Monoclinic Y2Ge3Si2 from first principles

Y2Ge3Si2 was modelled from Y2Al3Si2 (C2/m) by replacing Al by Ge.

How was it computed?
The DFT code relaxed the cell in r2SCAN, with the DFT code's soft PAW datasets, plane waves to 500 eV, Gaussian smearing of 0.1 eV. A copy was also relaxed with PBEsol and the machine-learned potential PET-OMat-S.

Computing times, on virtual CPUs of a shared AMD EPYC server
Method | k-points | One run
r2SCAN | 11×11×6 | 1.9 min on 1 CPU
PBEsol | 11×11×6 | 60 s on 1 CPU
r2SCAN+rVV10 | 11×11×6 | 68 s on 1 CPU
PET-OMat-S | n/a | under 1 s on 1 CPU
One run is the wall time to compute the 7-atom cell from scratch, at fixed geometry with those k-points, plus any analysis of its bands, orbitals and charges, which differs between methods.

The density of states is a broadened average over interpolated bands, and can be 20% or more from the value at the Fermi level itself.

Where are the atoms?
Monoclinic, C2/m (No. 12), with a = 10.985 Å, b = 3.850 Å, c = 6.716 Å, β = 95.5°
Ge 2a (0, 0, 0), 4i (0.3441, 0, 0.176)
Si 4i (0.0911, 0, 0.609)
Y 4i (0.6327, 0, 0.286)

What does the calculation predict?
Formation energy (eV/atom): r2SCAN gives −0.447, PBEsol gives −0.528, PET-OMat-S gives −0.449
Volume per atom (Å³): r2SCAN gives 20.20, PBEsol gives 19.26, PET-OMat-S gives 20.18
Bulk modulus (GPa): r2SCAN gives 70, PBEsol gives 82, PET-OMat-S gives 70
Density of states at E_F (states/eV per atom): r2SCAN gives 0.24, PBEsol gives 0.33
Shear modulus (GPa): r2SCAN gives 37, PBEsol gives 36, PET-OMat-S gives 36
Debye temperature from elasticity (K): r2SCAN gives 323, PBEsol gives 315, PET-OMat-S gives 316
Highest phonon at Γ (cm⁻¹): PBEsol gives 384, PET-OMat-S gives 384

It has no band gap in r2SCAN, and the states at the Fermi level are mainly Y d and Ge p.

What is known of its stability?
At 0 K, PBEsol finds no imaginary vibration at the zone centre.